Cubic CoNiSn from first principles

This crystal was modelled from MnNiSn (F-43m) by replacing Mn by Co.

How was it computed?
We optimised the atoms and lattice with plane-wave PBEsol in VASP, keeping the symmetry. For comparison we relaxed it with the machine-learned potential PET-OMat-S and MS-PBEl (VASP).

Computing times, on virtual CPUs of a shared Intel Xeon server
Method | k-points | One run
PBEsol (VASP) | 11×11×11 | not given
MS-PBEl (VASP) | 11×11×11 | not given
RPA@PBEsol (VASP) | n/a | not given
PET-OMat-S | n/a | under 1 s on 1 CPU
PBEsol+DMFT (w2dynamics) | 18×18×18 | 9.5 min on 8 CPUs
One run is the wall time to compute the 3-atom cell from scratch, at fixed geometry with those k-points, plus any analysis of its bands, orbitals and charges, which differs between methods. The RPA's time for a cell covers about twenty starts of its program, on the primitive cell and several k-meshes, which count as one run. DMFT's k-points and times are for primitive cells, which can have fewer atoms, and one run covers its bands and all the iterations of its loop.

The Fermi velocity is from interpolated bands, which at times puts it 10 to 20% too low. MS-PBEl is a meta-GGA “made simple”, meant for molecules on metals. The density of states is a broadened average over interpolated bands, and can be 20% or more from the value at the Fermi level itself. Bulk CoNiSn was computed with parallel spins. At its relaxed geometry under PBEsol, the lower of two antiparallel starts ends about 15 meV per magnetic atom lower, so the moment, gap and stability given are not the ground state's.

What does the calculation predict?
Property | PBEsol | PET-OMat-S | MS-PBEl
Formation energy (eV/atom) | 0.129 | 0.140 | n/a
Spin moment per atom (μB) | 0.49 | n/a | 0.71
Volume per atom (Å³) | 15.31 | 15.98 | n/a
Bulk modulus (GPa) | 136 | 118 | n/a
Density of states at E_F (states/eV per atom) | 1.86 | n/a | 2.10
Shear modulus (GPa) | 26 | 25 | n/a
Debye temperature from elasticity (K) | 239 | 232 | n/a
Highest phonon at Γ (cm⁻¹) | 247 | 237 | n/a
Mean Fermi velocity (10⁵ m/s) | 1.7 | n/a | 1.6

It has no band gap in PBEsol, and the states at the Fermi level are mainly Co d and Ni d. Dynamical mean-field theory (PBEsol+DMFT in w2dynamics; U = 7.3 eV and J = 0.88 eV on Co d; U = 8.5 eV and J = 0.93 eV on Ni d) describes the paramagnet at 600 K. Such results depend on U and J. The paramagnet is a metal whose quasiparticles are damped, so its mass enhancement is rough. It has a mass enhancement of 2.5 and unscreened d moments of up to 1.1 μB.

What is known of its stability?
At 0 K, PBEsol finds no imaginary vibration at the zone centre. In PBEsol it is unstable against its elements. The RPA's numerical error is about 5 meV per atom in a crystal with a clear gap and 15 in one without (40 in a magnetic metal), or at times three times that, so it doesn't resolve smaller differences. Its formation energies count from magnetic elements whose own energies can be 0.1 to 0.2 eV per atom off. In RPA@PBEsol (VASP), at the PBEsol geometry and so with some strain energy, this crystal's formation energy from the elements is 0.097 eV/atom.

Where are the atoms?
The crystal is cubic (F-43m). Its primitive cell in POSCAR format:
CoNiSn
1.0
0 2.8423 2.8423
2.8423 0 2.8423
2.8423 2.8423 0
Co Ni Sn
1 1 1
Direct
0 0 0
0.75 0.75 0.75
0.5 0.5 0.5